Relaxed structures: La2IrTe

In La2IrTe, every Ir atom was replaced by Ti, Ru, Rh or Sn. Each began in the structure of La2IrTe, and the atoms and the lattice relaxed within its symmetry.

La2IrTe (R-3m), relaxed in PBEsol (our DFT code):
{"group": "R-3m", "cell": {"a": 4.24, "c": 22.412}, "sites": [["Ir", "3a", 0, 0, 0], ["La", "6c", 0, 0, 0.2636], ["Te", "3b", 0, 0, 0.5]]}

La2TiTe (R-3m), spin-polarized, not the ground state, unstable to distortion according to a learned potential, relaxed in r2SCAN (VASP):
{"group": "R-3m", "cell": {"a": 4.159, "c": 26.631}, "sites": [["La", "6c", 0, 0, 0.2488], ["Te", "3b", 0, 0, 0.5], ["Ti", "3a", 0, 0, 0]]}

La2TiTe (R-3m), spin-polarized, not the ground state, unstable to distortion according to a learned potential, relaxed in HSE06 (our DFT code) (doubtful):
{"group": "R-3m", "cell": {"a": 4.135, "c": 27.22}, "sites": [["La", "6c", 0, 0, 0.2467], ["Te", "3b", 0, 0, 0.5], ["Ti", "3a", 0, 0, 0]]}

La2RuTe (R-3m), unstable to distortion according to a learned potential, relaxed in r2SCAN (VASP):
{"group": "R-3m", "cell": {"a": 4.318, "c": 22.392}, "sites": [["La", "6c", 0, 0, 0.2646], ["Ru", "3a", 0, 0, 0], ["Te", "3b", 0, 0, 0.5]]}

La2RuTe (R-3m), unstable to distortion according to a learned potential, relaxed in HSE06 (our DFT code):
{"group": "R-3m", "cell": {"a": 4.294, "c": 22.413}, "sites": [["La", "6c", 0, 0, 0.2644], ["Ru", "3a", 0, 0, 0], ["Te", "3b", 0, 0, 0.5]]}

La2RhTe (R-3m), relaxed in r2SCAN (VASP):
{"group": "R-3m", "cell": {"a": 4.289, "c": 22.827}, "sites": [["La", "6c", 0, 0, 0.2633], ["Rh", "3a", 0, 0, 0], ["Te", "3b", 0, 0, 0.5]]}

La2RhTe (R-3m), relaxed in HSE06 (our DFT code):
{"group": "R-3m", "cell": {"a": 4.274, "c": 22.825}, "sites": [["La", "6c", 0, 0, 0.263], ["Rh", "3a", 0, 0, 0], ["Te", "3b", 0, 0, 0.5]]}

La2SnTe (R-3m), relaxed in r2SCAN (VASP):
{"group": "R-3m", "cell": {"a": 4.647, "c": 22.815}, "sites": [["La", "6c", 0, 0, 0.2541], ["Sn", "3a", 0, 0, 0], ["Te", "3b", 0, 0, 0.5]]}

La2SnTe (R-3m), relaxed in HSE06 (our DFT code):
{"group": "R-3m", "cell": {"a": 4.631, "c": 22.709}, "sites": [["La", "6c", 0, 0, 0.2539], ["Sn", "3a", 0, 0, 0], ["Te", "3b", 0, 0, 0.5]]}

La2TiTe (R-3m), held on the lattice of La2IrTe, spin-polarized, relaxed in PBEsol (our DFT code):
{"group": "R-3m", "cell": {"a": 4.24, "c": 22.412}, "sites": [["La", "6c", 0, 0, 0.2507], ["Te", "3b", 0, 0, 0.5], ["Ti", "3a", 0, 0, 0]]}

La2TiTe (R-3m), held on the lattice of La2IrTe, spin-polarized, relaxed in r2SCAN (VASP):
{"group": "R-3m", "cell": {"a": 4.301, "c": 22.727}, "sites": [["La", "6c", 0, 0, 0.2498], ["Te", "3b", 0, 0, 0.5], ["Ti", "3a", 0, 0, 0]]}

La2TiTe (R-3m), held on the lattice of La2IrTe, spin-polarized, relaxed in HSE06 (our DFT code):
{"group": "R-3m", "cell": {"a": 4.287, "c": 22.708}, "sites": [["La", "6c", 0, 0, 0.2478], ["Te", "3b", 0, 0, 0.5], ["Ti", "3a", 0, 0, 0]]}
